Crystal record: Cd4MnS4Se (I-4)

The starting structure is a calculated one, made by putting other elements into a structure from the Materials Project or the Crystallography Open Database and relaxing it with the learned potential PET-OMat.

How was it computed?
HSE06: hybrid DFT (our DFT code), gave the structure
r2SCAN: meta-GGA DFT (our DFT code), relaxed for itself

Computing times, on virtual CPUs of a shared AMD EPYC server
Method | k-points | One run
HSE06 (our DFT code) | 5×5×5 | 6 min on 8 CPUs
r2SCAN (our DFT code) | 5×5×5 | 2.1 min on 2 CPUs
HISS (our DFT code) | 3×3×3 | 2 min on 2 CPUs
PBEsol+DMFT (w2dynamics) | 6×6×6 | not given
One run is the wall time to compute the 10-atom cell from scratch, at fixed geometry with those k-points, plus any analysis of its bands, orbitals and charges, which differs between methods. DMFT's k-points and times are for primitive cells, which can have fewer atoms, and one run covers its bands and all the iterations of its loop.

The formation energy's elemental references include antiferromagnetic fcc Mn and the S8 molecule. Bulk Cd4MnS4Se was computed with parallel spins. At its relaxed geometry under PBEsol, the lower of two antiparallel starts ends within 15 meV per magnetic atom, so the true order is left open.

Where are the atoms?
The crystal is tetragonal (I-4). Its primitive cell in extended XYZ format, in Å:
10
Lattice="-4.6526 4.6526 2.9425 4.6526 -4.6526 2.9425 4.6526 4.6526 -2.9425" pbc="T T T"
S 2.865 5.546 -1.523
S 3.759 2.865 1.523
S 1.788 -0.894 1.42
S 0.894 1.788 4.465
Mn 0 0 0
Se 0 4.653 1.471
Cd 2.726 0.969 2.884
Cd -0.969 2.726 3.001
Cd 1.927 3.684 -0.059
Cd 5.621 1.927 0.059

What does the calculation predict?
Property | Method and value
Band gap (eV) | HSE06 gives 1.87, r2SCAN gives 1.16
Formation energy (eV/atom) | HSE06 gives −0.858, r2SCAN gives −0.869
Spin moment per atom (μB) | HSE06 gives 0.50, r2SCAN gives 0.50
Volume per atom (Å³) | HSE06 gives 25.48, r2SCAN gives 25.23

PBEsol in our DFT code disagrees on the band gap, giving 0.47 eV. Local-orbital PBEsol in the program GPAW disagrees on the band gap, giving 0.53 eV. Dynamical mean-field theory (PBEsol+DMFT in w2dynamics; U = 6 eV and J = 0.76 eV on Mn d; a static U of 3 eV on S p and 3 eV on Se p) describes the paramagnet at 600 K. Such results depend on U and J, and a gap is typically 0.6 eV off. The paramagnet is an insulator, whose gap is set by a wide band with few states. It has a gap of about 1.7 eV and unscreened d moments of up to 4.8 μB.

What is known of its stability?
At 0 K, PBEsol in our DFT code finds no imaginary vibration at the zone centre.